Relaxed structures: In2O3

In In2O3, one In atom in 16 (site 1 of 2) was replaced by Hf, Ta or Re. All runs used one cell of 40 atoms, in which the atoms and the lattice relaxed.

Hf substituting for In (site 1 of 2) in In2O3 (Ia-3), 1 in 16, relaxed in r2SCAN (VASP):
{"group": "R-3", "cell": {"a": 14.403, "c": 8.863}, "sites": [["Hf", "3b", 0, 0, 0.5], ["In", "9d", 0, 0.5, 0.5], ["In", "18f", 0.0122, 0.7722, 0.5219], ["In", "18f", 0.0718, 0.1773, 0.144], ["O", "18f", 0.0009, 0.2711, 0.2382], ["O", "18f", 0.0113, 0.4832, 0.2525], ["O", "18f", 0.0636, 0.1652, 0.8927], ["O", "18f", 0.0687, 0.9232, 0.3821]]}

Hf substituting for In (site 1 of 2) in In2O3 (Ia-3), 1 in 16, relaxed in PBEsol (VASP):
{"group": "R-3", "cell": {"a": 14.387, "c": 8.86}, "sites": [["Hf", "3a", 0, 0, 0], ["In", "9e", 0, 0.5, 0], ["In", "18f", 0.0122, 0.7724, 0.0221], ["In", "18f", 0.0718, 0.1774, 0.6439], ["O", "18f", 0.0009, 0.271, 0.7381], ["O", "18f", 0.0115, 0.4834, 0.7526], ["O", "18f", 0.0637, 0.1652, 0.393], ["O", "18f", 0.0685, 0.923, 0.8819]]}

Ta substituting for In (site 1 of 2) in In2O3 (Ia-3), 1 in 16, relaxed in r2SCAN (VASP):
{"group": "R-3", "cell": {"a": 14.413, "c": 8.906}, "sites": [["In", "9d", 0, 0.5, 0.5], ["In", "18f", 0.0129, 0.7716, 0.5213], ["In", "18f", 0.0711, 0.1762, 0.1439], ["O", "18f", 0.0016, 0.2697, 0.24], ["O", "18f", 0.012, 0.4834, 0.251], ["O", "18f", 0.0633, 0.1655, 0.893], ["O", "18f", 0.0654, 0.9269, 0.3833], ["Ta", "3b", 0, 0, 0.5]]}

Ta substituting for In (site 1 of 2) in In2O3 (Ia-3), 1 in 16, relaxed in PBEsol (VASP):
{"group": "R-3", "cell": {"a": 14.394, "c": 8.905}, "sites": [["In", "9d", 0, 0.5, 0.5], ["In", "18f", 0.0129, 0.7719, 0.5215], ["In", "18f", 0.0711, 0.1763, 0.1438], ["O", "18f", 0.0017, 0.2696, 0.24], ["O", "18f", 0.0122, 0.4836, 0.2511], ["O", "18f", 0.0634, 0.1656, 0.8934], ["O", "18f", 0.0649, 0.9267, 0.3829], ["Ta", "3b", 0, 0, 0.5]]}

Re substituting for In (site 1 of 2) in In2O3 (Ia-3), 1 in 16, spin-polarized, relaxed in r2SCAN (VASP):
{"group": "R-3", "cell": {"a": 14.406, "c": 8.817}, "sites": [["In", "9d", 0, 0.5, 0.5], ["In", "18f", 0.0131, 0.7729, 0.5204], ["In", "18f", 0.0709, 0.1761, 0.1453], ["O", "18f", 0.0012, 0.2706, 0.239], ["O", "18f", 0.0096, 0.4818, 0.2521], ["O", "18f", 0.0631, 0.1647, 0.8915], ["O", "18f", 0.0693, 0.9254, 0.3869], ["Re", "3b", 0, 0, 0.5]]}

Re substituting for In (site 1 of 2) in In2O3 (Ia-3), 1 in 16, spin-polarized, relaxed in PBEsol (VASP):
{"group": "R-3", "cell": {"a": 14.397, "c": 8.806}, "sites": [["In", "9e", 0, 0.5, 0], ["In", "18f", 0.0133, 0.7732, 0.0203], ["In", "18f", 0.0707, 0.176, 0.6453], ["O", "18f", 0.0012, 0.2704, 0.7391], ["O", "18f", 0.0095, 0.4818, 0.7519], ["O", "18f", 0.0631, 0.1648, 0.3917], ["O", "18f", 0.069, 0.9261, 0.8873], ["Re", "3a", 0, 0, 0]]}
